Ge2PtS2Te2 (C2/m)

The starting structure is a calculated one from the Alexandria database (agm004556140).

How was it computed?
The geometry is from HSE06+D3 (VASP, 500 eV cutoff) under symmetry constraints. Single-point runs followed with r2SCAN (our DFT code). Values from r2SCAN+D3(BJ) (our DFT code) and the machine-learned potential PET-OMAD-S+D3(BJ) follow a separate relaxation.

Computing times, on virtual CPUs of a shared AMD EPYC server
Method | k-points | One run
HSE06+D3 (VASP) | 4×4×2 | not given
r2SCAN+D3(BJ) (our DFT code) | 7×7×3 | 58 s on 1 CPU
r2SCAN (our DFT code) | 7×7×3 | 46 s on 1 CPU
PET-OMAD-S+D3(BJ) | n/a | under 1 s on 1 CPU
One run is the wall time to compute the 7-atom cell from scratch, at fixed geometry with those k-points, plus any analysis of its bands, orbitals and charges, which differs between methods. Semilocal runs correct the energies, forces and stresses of HSE06+D3 (VASP) for a coarse k-mesh, and a single run's time leaves them out.

Spin-orbit coupling is left out of the properties listed below, though the crystal holds Pt and Te. The formation energy's elemental references include the S8 molecule. HSE06+D3 (VASP): In tests on layered crystals, this functional mostly had a layer's own lattice within 1%, but put the layers 2 to 3% too far apart. The HSE06+D3 k-mesh is coarse, which can put its gap about 0.05 eV off.

Where are the atoms?
Monoclinic, C2/m (No. 12), with a = 11.340 Å, b = 3.694 Å, c = 8.957 Å, β = 117.0°
S 4i (0.1913, 0, 0.631)
Ge 4i (0.2413, 0, 0.194)
Te 4i (0.4752, 0, 0.194)
Pt 2a (0, 0, 0)

What is known of its stability?
At 0 K, rVV10 in our DFT code finds no imaginary vibration at the zone centre.

What does the calculation predict?
Band gap (eV): HSE06+D3 gives 0.67, r2SCAN+D3(BJ) gives 0.28, r2SCAN gives 0.43
Formation energy (eV/atom): r2SCAN+D3(BJ) gives −0.325, PET-OMAD-S+D3(BJ) gives −0.323
Volume per atom (Å³): HSE06+D3 gives 23.89, r2SCAN+D3(BJ) gives 23.57, PET-OMAD-S+D3(BJ) gives 21.44
Bulk modulus (GPa): PET-OMAD-S+D3(BJ) gives 49
Harmonic-mean electron mass (m_e): r2SCAN gives 0.179
Harmonic-mean hole mass (m_e): r2SCAN gives 0.47
Shear modulus (GPa): PET-OMAD-S+D3(BJ) gives 30
Highest TO phonon at Γ (cm⁻¹): PET-OMAD-S+D3(BJ) gives 332

In HSE06+D3 the valence edge is mainly Te p and S p. rVV10 in our DFT code disagrees on the band gap, giving 0.00 eV.